Relaxed structures: Mg2Hg4Se5Te

In Mg2Hg4Se5Te, every Mg atom was replaced by Be, Zn or Sn. Each began in the structure of Mg2Hg4Se5Te, and the atoms and the lattice relaxed within its symmetry.

Mg2Hg4Se5Te (P3m1), relaxed in SG4 (VASP):
{"group": "P3m1", "cell": {"a": 4.356, "c": 21.159}, "sites": [["Hg", "1a", 0, 0, 0.5079], ["Hg", "1a", 0, 0, 0.829], ["Hg", "1c", "2/3", "1/3", 0.3416], ["Hg", "1c", "2/3", "1/3", 0.9966], ["Mg", "1a", 0, 0, 0.1543], ["Mg", "1c", "2/3", "1/3", 0.6664], ["Se", "1a", 0, 0, 0.6343], ["Se", "1a", 0, 0, 0.9555], ["Se", "1c", "2/3", "1/3", 0.1234], ["Se", "1c", "2/3", "1/3", 0.4666], ["Se", "1c", "2/3", "1/3", 0.7888], ["Te", "1a", 0, 0, 0.2874]]}

Be2Hg4Se5Te (P3m1), unstable to distortion according to a learned potential, relaxed in PBEsol (our DFT code):
{"group": "P3m1", "cell": {"a": 4.102, "c": 20.971}, "sites": [["Be", "1a", 0, 0, 0.1579], ["Be", "1c", "2/3", "1/3", 0.6695], ["Hg", "1a", 0, 0, 0.517], ["Hg", "1a", 0, 0, 0.8283], ["Hg", "1c", "2/3", "1/3", 0.006], ["Hg", "1c", "2/3", "1/3", 0.3402], ["Se", "1a", 0, 0, 0.6411], ["Se", "1a", 0, 0, 0.9517], ["Se", "1c", "2/3", "1/3", 0.1308], ["Se", "1c", "2/3", "1/3", 0.4623], ["Se", "1c", "2/3", "1/3", 0.7741], ["Te", "1a", 0, 0, 0.2729]]}

Be2Hg4Se5Te (P3m1), unstable to distortion according to a learned potential, relaxed in SG4 (VASP):
{"group": "P3m1", "cell": {"a": 4.097, "c": 21.015}, "sites": [["Be", "1a", 0, 0, 0.1577], ["Be", "1c", "2/3", "1/3", 0.6693], ["Hg", "1a", 0, 0, 0.5174], ["Hg", "1a", 0, 0, 0.8284], ["Hg", "1c", "2/3", "1/3", 0.0065], ["Hg", "1c", "2/3", "1/3", 0.3401], ["Se", "1a", 0, 0, 0.6414], ["Se", "1a", 0, 0, 0.9516], ["Se", "1c", "2/3", "1/3", 0.1311], ["Se", "1c", "2/3", "1/3", 0.4621], ["Se", "1c", "2/3", "1/3", 0.7737], ["Te", "1a", 0, 0, 0.2725]]}

Zn2Hg4Se5Te (P3m1), relaxed in PBEsol (our DFT code):
{"group": "P3m1", "cell": {"a": 4.247, "c": 21.148}, "sites": [["Hg", "1a", 0, 0, 0.5111], ["Hg", "1a", 0, 0, 0.8293], ["Hg", "1c", "2/3", "1/3", 0.0003], ["Hg", "1c", "2/3", "1/3", 0.3412], ["Se", "1a", 0, 0, 0.636], ["Se", "1a", 0, 0, 0.9539], ["Se", "1c", "2/3", "1/3", 0.1257], ["Se", "1c", "2/3", "1/3", 0.4643], ["Se", "1c", "2/3", "1/3", 0.7834], ["Te", "1a", 0, 0, 0.2818], ["Zn", "1a", 0, 0, 0.157], ["Zn", "1c", "2/3", "1/3", 0.6678]]}

Zn2Hg4Se5Te (P3m1), relaxed in SG4 (VASP):
{"group": "P3m1", "cell": {"a": 4.252, "c": 21.154}, "sites": [["Hg", "1a", 0, 0, 0.5111], ["Hg", "1a", 0, 0, 0.8292], ["Hg", "1c", "2/3", "1/3", 0.0004], ["Hg", "1c", "2/3", "1/3", 0.341], ["Se", "1a", 0, 0, 0.6362], ["Se", "1a", 0, 0, 0.954], ["Se", "1c", "2/3", "1/3", 0.126], ["Se", "1c", "2/3", "1/3", 0.4643], ["Se", "1c", "2/3", "1/3", 0.7833], ["Te", "1a", 0, 0, 0.2816], ["Zn", "1a", 0, 0, 0.1569], ["Zn", "1c", "2/3", "1/3", 0.6676]]}

Sn2Hg4Se5Te (P3m1), relaxed in PBEsol (our DFT code):
{"group": "P3m1", "cell": {"a": 4.751, "c": 18.553}, "sites": [["Hg", "1a", 0, 0, 0.5013], ["Hg", "1a", 0, 0, 0.8161], ["Hg", "1c", "2/3", "1/3", 0.3331], ["Hg", "1c", "2/3", "1/3", 0.9824], ["Se", "1a", 0, 0, 0.6525], ["Se", "1a", 0, 0, 0.9653], ["Se", "1c", "2/3", "1/3", 0.1342], ["Se", "1c", "2/3", "1/3", 0.4817], ["Se", "1c", "2/3", "1/3", 0.8039], ["Sn", "1a", 0, 0, 0.1313], ["Sn", "1c", "2/3", "1/3", 0.6545], ["Te", "1a", 0, 0, 0.2955]]}
